Crystal record: La4ZnIn (P4/mmm)

La4ZnIn was modelled from Sr4ZnIn (P4/mmm) by replacing Sr by La.

We optimised the atoms and lattice with plane-wave r2SCAN in our DFT code, keeping the symmetry. For comparison we relaxed it with PBEsol (our DFT code).

Computing times, on virtual CPUs of a shared AMD EPYC server
Method | k-points | One run
r2SCAN (our DFT code) | 10×10×3 | 51 s on 1 CPU
PBEsol (our DFT code) | 10×10×3 | 28 s on 1 CPU
MS0 (VASP) | 10×10×3 | not given
HSE06 (our DFT code) | 8×8×3 | 60 s on 4 CPUs
One run is the wall time to compute the 6-atom cell from scratch, at fixed geometry with those k-points, plus any analysis of its bands, orbitals and charges, which differs between methods.

The plasma energy is the unscreened one, from the bands' slopes on the Fermi surface, which was sampled on a fine grid of its own, and not on the k-mesh. It is not the plasmon's energy, which is shifted by transitions between bands. Among metals that have been measured, Drude fits to optical data mostly come within 10% of such values for simple and noble metals. They are up to about 40% lower for transition metals and their compounds, and lower still for strongly correlated ones. The mean over directions is a root mean square, and can be far from the value in any one direction: here the values in the basal plane and along c differ by a factor of up to 1.7. The product ρλ of resistivity and mean free path follows from the Fermi surface alone, which was sampled on a fine grid of its own, and not on the k-mesh. It assumes one mean free path λ for all electrons, and gives neither ρ nor λ by itself. The smaller it is, the less resistivity a thin film's or wire's surfaces add. As a guide to real films it is rough: among metals that have been measured, fits to resistivity against thickness match it for some, and are larger for most, at times tenfold. The mean over directions is a harmonic one, and can be far from the value in any one direction: here the values in the basal plane and along c differ by a factor of up to 2.2.

The crystal is tetragonal, P4/mmm (No. 123), with a = 3.964 Å, c = 12.000 Å. Its sites are Zn 1a (0, 0, 0); La 2g (0, 0, 0.3434), 2h (1/2, 1/2, 0.1398); In 1d (1/2, 1/2, 1/2).

Method | Formation energy (eV/atom) | Volume per atom (Å³) | Drude plasma energy (mean over directions), in eV | Resistivity times mean free path, ρλ (mean over directions), in 10⁻¹⁶ Ω m²
r2SCAN | −0.291 | 31.43 | 4.00 | 12.3
PBEsol | −0.234 | 29.45 | 4.29 | 11.1

It has no band gap in r2SCAN, and the states at the Fermi level are mainly La d. It has none in HSE06 either.

At 0 K, PBEsol finds an imaginary vibration in a supercell of 108 atoms, which may only come from too few k-points, though PBEsol in the program VASP finds no imaginary vibration at the zone centre.